Computed properties of SnPt3S8 (C2/m)

This crystal was built from SnPt3Se8 (C2/m; itself made from PtSe2 by substitution) by replacing Se by S.

Structure relaxed by r2SCAN+D3(BJ) in the program VASP. Also run on that structure: the hybrid HSE06 (VASP). Relaxed separately: rev-vdW-DF2 (VASP).

Computing times, on virtual CPUs of a shared Intel Xeon server
Method | k-points | One run
r2SCAN+D3(BJ) (VASP) | 5×5×5 | not given
r2SCAN+D3(BJ) (GPAW) | 5×5×5 | 9.6 min on 8 CPUs
rev-vdW-DF2 (VASP) | 5×5×5 | not given
r2SCAN+rVV10 (VASP) | 5×5×5 | not given
HSE06 (VASP) | 3×3×3 | not given
One run is the wall time to compute the 12-atom cell from scratch, at fixed geometry with those k-points, plus any analysis of its bands, orbitals and charges, which differs between methods.

Spin-orbit coupling is left out of the properties listed below, though the crystal holds Pt. The formation energy's elemental references include the S8 molecule. A review of the runs doubts the formation energy, as the reference from which the result counts may be unsound.

The crystal is monoclinic (C2/m). Its primitive cell in POSCAR format:
SnPt3S8
1.0
-3.5728 5.4195 0.0062
3.5728 5.4195 0.0062
0 -0.0084 -6.1743
S Sn Pt
8 1 3
Direct
0.8865 0.8865 0.1667
0.8858 0.3555 0.3238
0.3802 0.3802 0.1439
0.3555 0.8858 0.3238
0.6445 0.1142 0.6762
0.6198 0.6198 0.8561
0.1142 0.6445 0.6762
0.1135 0.1135 0.8333
0.5 0.5 0.5
0.7516 0.2484 0
0.2484 0.7516 0
0 0 0.5

Property | Method and value
Band gap (eV) | r2SCAN+D3(BJ) gives 1.19, HSE06 gives 1.68, rev-vdW-DF2 gives 0.70
Formation energy (eV/atom) | r2SCAN+D3(BJ) gives −0.540, rev-vdW-DF2 gives −0.506
Volume per atom (Å³) | r2SCAN+D3(BJ) gives 19.92, rev-vdW-DF2 gives 19.71
Harmonic-mean electron mass (m_e) | r2SCAN+D3(BJ) gives 0.504

In r2SCAN+D3(BJ) the gap is indirect; the valence edge is mainly S p; the conduction edge is mainly Pt d and S p. The tight-binding model GFN1-xTB has no result, as it relaxes the crystal to another structure.